Relaxed structures: CdZn2O3

In CdZn2O3, every Zn atom was replaced by Mg, Co or Cu. Each began in the structure of CdZn2O3, and the atoms and the lattice relaxed within its symmetry.

CdZn2O3 (I-4m2), relaxed in PBE (VASP):
{"group": "I-4m2", "cell": {"a": 3.373, "c": 14.562}, "sites": [["Cd", "2a", 0, 0, 0], ["O", "2d", 0, 0.5, 0.75], ["O", "4f", 0, 0.5, 0.099], ["Zn", "4e", 0, 0, 0.3256]]}

CdMg2O3 (I-4m2), relaxed in PBE (VASP):
{"group": "I-4m2", "cell": {"a": 3.371, "c": 14.433}, "sites": [["Cd", "2a", 0, 0, 0], ["Mg", "4e", 0, 0, 0.3259], ["O", "2d", 0, 0.5, 0.75], ["O", "4f", 0, 0.5, 0.1001]]}
